Relaxed structures: MgSn3Zn2O6

One point defect at a time was put into MgSn3Zn2O6: Sn vacancy (site 1 of 3); Sn vacancy (site 3 of 3); Cu interstitial. The perfect cell has 24 atoms. Its lattice was held, and the atoms relaxed.

MgSn3Zn2O6 (Cm), relaxed in r2SCAN+rVV10:
{"group": "Cm", "cell": {"a": 13.997, "b": 5.361, "c": 5.211, "beta": 99.17}, "sites": [["Mg", "2a", 0.1464, 0.5, 0.4309], ["O", "4b", 0.0819, 0.2463, 0.1666], ["O", "4b", 0.2505, 0.2465, 0.4942], ["O", "4b", 0.4151, 0.2506, 0.8544], ["Sn", "2a", 0.0306, 0.5, 0.8453], ["Sn", "2a", 0.2086, 0, 0.1916], ["Sn", "2a", 0.4603, 0.5, 0.1616], ["Zn", "2a", 0.2982, 0, 0.7839], ["Zn", "2a", 0.3608, 0.5, 0.5564]]}

A neutral Sn vacancy (site 1 of 3) in MgSn3Zn2O6 (Cm), 24-atom cell, relaxed in r2SCAN+D3(BJ):
23
Lattice="1.3274 5.3624 5.0363 1.3274 -5.3624 5.0363 6.3989 2.6812 -2.8282" pbc="T T T"
O 1.334 0.959 0.527
Mg 5.343 0.008 0.951
O 4.033 1.571 1.138
O 3.859 -1.161 1.289
O 6.939 -1.097 1.394
O 6.405 4.14 1.614
Zn 2.639 0.172 1.73
O 6.489 1.445 1.893
Sn 4.915 2.862 2.537
Sn 7.652 0.005 3.06
Sn 7.352 5.222 3.198
Sn 1.564 0.002 4.026
O 2.736 -1.668 4.848
O 2.45 3.5 4.886
Zn 4.474 3.002 5.108
O 5.026 1.208 5.165
Zn 4.267 -2.614 5.254
Mg 6.509 0.251 5.917
O 2.013 0.72 5.903
Zn 3.759 0.119 6.025
O 5.089 -1.146 6.456
O 7.578 1.431 7.1
Sn 2.749 -0.162 9.522

A neutral Sn vacancy (site 1 of 3) in MgSn3Zn2O6 (Cm), 24-atom cell, relaxed in rVV10:
23
Lattice="1.3618 5.4707 5.118 1.3618 -5.4707 5.118 6.5236 2.7353 -2.8633" pbc="T T T"
O 1.276 0.906 0.556
Mg 5.477 0.036 0.938
O 4.129 1.648 1.109
O 3.965 -1.124 1.276
O 7.081 -1.122 1.348
O 6.516 4.213 1.627
O 3.806 4.364 1.601
Zn 2.684 0.201 1.697
O 6.632 1.449 1.904
Sn 5.055 2.884 2.624
Sn 7.786 -0.085 3.095
Sn 7.516 5.37 3.208
Sn 1.634 -0.024 4.093
O 2.557 3.542 4.949
O 2.792 -1.735 4.96
O 5.081 1.209 5.336
Zn 4.561 3.031 5.295
Zn 4.399 -2.561 5.38
O 2.025 0.724 6.02
Mg 6.611 0.253 6.071
Zn 3.79 0.162 6.326
O 7.807 1.459 7.114
Sn 2.887 -0.184 9.474

A neutral Sn vacancy (site 1 of 3) in MgSn3Zn2O6 (Cm), 24-atom cell, relaxed in r2SCAN+rVV10:
23
Lattice="1.3244 5.3606 5.04 1.3244 -5.3606 5.04 6.3988 2.6803 -2.8342" pbc="T T T"
O 1.347 0.961 0.508
Mg 5.341 0.008 0.949
O 4.034 1.572 1.147
O 3.858 -1.162 1.293
O 6.945 -1.093 1.379
O 3.752 4.217 1.444
O 6.397 4.138 1.609
Zn 2.635 0.172 1.729
O 6.491 1.444 1.894
Sn 4.918 2.858 2.548
Sn 7.652 0 3.053
Sn 7.343 5.23 3.191
Sn 1.559 0.007 4.029
O 2.737 -1.657 4.861
O 2.451 3.498 4.893
Zn 4.469 2.994 5.121
O 5.007 1.194 5.162
Zn 4.263 -2.613 5.266
Mg 6.495 0.248 5.919
O 2 0.726 5.909
Zn 3.741 0.109 6.039
O 7.582 1.435 7.083
Sn 2.758 -0.163 9.502

A neutral Sn vacancy (site 3 of 3) in MgSn3Zn2O6 (Cm), 24-atom cell, relaxed in r2SCAN+D3(BJ):
23
Lattice="1.3274 5.3624 5.0363 1.3274 -5.3624 5.0363 6.3989 2.6812 -2.8282" pbc="T T T"
Mg 5.244 -0.124 0.774
O 3.845 1.205 0.962
Mg 5.387 5.305 1.222
Zn 2.413 -0.052 1.475
O 6.458 1.313 1.569
O 6.396 -1.215 1.946
O 6.55 3.911 1.893
Sn 4.9 2.61 2.199
Sn 4.626 -2.711 2.471
Sn 7.338 0.255 3.251
Sn 1.715 0.16 4.004
Zn 4.02 2.88 4.612
Zn 4.08 -2.719 5.01
O 3.102 1.276 5.001
O 2.74 4.24 5.167
O 2.492 -1.194 5.446
O 2.459 -3.83 5.515
O 5.345 -1.464 5.848
O 5.26 3.712 5.923
Zn 3.905 -0.026 6.146
O 7.573 1.648 6.589
O 5.127 0.783 7.321
Sn 2.791 0.125 9.48

A neutral Sn vacancy (site 3 of 3) in MgSn3Zn2O6 (Cm), 24-atom cell, relaxed in rVV10:
23
Lattice="1.3618 5.4707 5.118 1.3618 -5.4707 5.118 6.5236 2.7353 -2.8633" pbc="T T T"
O 4.105 3.968 0.832
Mg 5.317 -0.124 0.895
O 3.897 1.227 1.069
Mg 5.53 5.373 1.244
Zn 2.318 0.065 1.484
O 6.552 1.314 1.695
O 6.533 -1.31 1.988
O 6.679 3.992 2.011
Sn 4.983 2.665 2.333
Sn 4.849 -2.796 2.448
Sn 7.545 0.174 3.32
Sn 1.734 0.164 4.109
Zn 3.999 3.014 4.845
O 3.292 1.255 4.993
Zn 4.25 -2.792 5.071
O 2.573 -3.861 5.402
O 2.662 4.364 5.358
O 2.529 -1.159 5.593
O 5.351 3.812 6.067
Zn 3.968 -0.021 6.327
O 7.739 1.655 6.496
O 5.314 0.772 7.435
Sn 2.917 0.13 9.333

A neutral Sn vacancy (site 3 of 3) in MgSn3Zn2O6 (Cm), 24-atom cell, relaxed in r2SCAN+rVV10:
23
Lattice="1.3244 5.3606 5.04 1.3244 -5.3606 5.04 6.3988 2.6803 -2.8342" pbc="T T T"
Mg 5.243 -0.125 0.769
O 4.017 3.897 0.813
O 3.844 1.206 0.961
Mg 5.387 5.303 1.223
Zn 2.406 -0.045 1.471
O 6.457 1.313 1.57
O 6.393 -1.216 1.947
O 6.549 3.908 1.895
Sn 4.897 2.607 2.2
Sn 4.628 -2.707 2.47
Sn 7.337 0.25 3.25
Sn 1.712 0.158 4.005
Zn 4.012 2.882 4.62
Zn 4.074 -2.714 5.013
O 3.103 1.272 5.003
O 2.729 4.239 5.172
O 2.493 -1.198 5.446
O 2.459 -3.83 5.514
O 5.253 3.712 5.926
Zn 3.898 -0.027 6.158
O 7.565 1.648 6.584
O 5.122 0.782 7.332
Sn 2.787 0.127 9.469
